Crystal record: InGaSe2 (P4/mmm)

InGaSe2 was built from InGaTe2 (P4/mmm; itself made from InTe by substitution) by replacing Te by Se.

How was it computed?
The geometry is from PBEsol (VASP, 450 eV cutoff) under symmetry constraints. Values from the machine-learned potential MACE-MPA-0 and PBEsol+D3(BJ) (GPAW) follow a separate relaxation.

Computing times, on virtual CPUs of a shared server
Method | k-points | One run
PBEsol (VASP) | 8×8×6 | not given
PBEsol+D3(BJ) (GPAW) | 8×8×6 | 50 s on 2 CPUs
SCAN (VASP) | 8×8×6 | not given
MACE-MPA-0 | n/a | under 1 s on 1 CPU
One run is the wall time to compute the 4-atom cell from scratch, at fixed geometry with those k-points, plus any analysis of its bands, orbitals and charges, which differs between methods.

The density of states is a broadened average over interpolated bands, and can be 20% or more from the value at the Fermi level itself. The Fermi velocity is from interpolated bands, which at times puts it 10 to 20% too low.

Where are the atoms?
The crystal is tetragonal (P4/mmm). Its primitive cell in POSCAR format:
InGaSe2
1.0
4.0085 0 0
0 4.0085 0
0 0 5.5979
Ga In Se
1 1 2
Direct
0.5 0.5 0.5
0 0 0
0 0 0.5
0.5 0.5 0

What is known of its stability?
At 0 K, PBEsol finds no imaginary vibration at the zone centre.

What does the calculation predict?
Property | PBEsol | MACE-MPA-0 | PBEsol+D3(BJ)
Formation energy (eV/atom) | −0.398 | −0.415 | n/a
Volume per atom (Å³) | 22.49 | 24.05 | 21.55
Bulk modulus (GPa) | 61 | 49 | 70
Density of states at E_F (states/eV per atom) | 0.39 | n/a | 0.37
Shear modulus (GPa) | 21 | 22 | 24
Debye temperature from elasticity (K) | 214 | 224 | 230
Highest phonon at Γ (cm⁻¹) | 166 | 141 | n/a
Mean Fermi velocity (10⁵ m/s) | 8.1 | n/a | 8.5

It has no band gap in PBEsol, and the states at the Fermi level are mainly Se p and Ga s.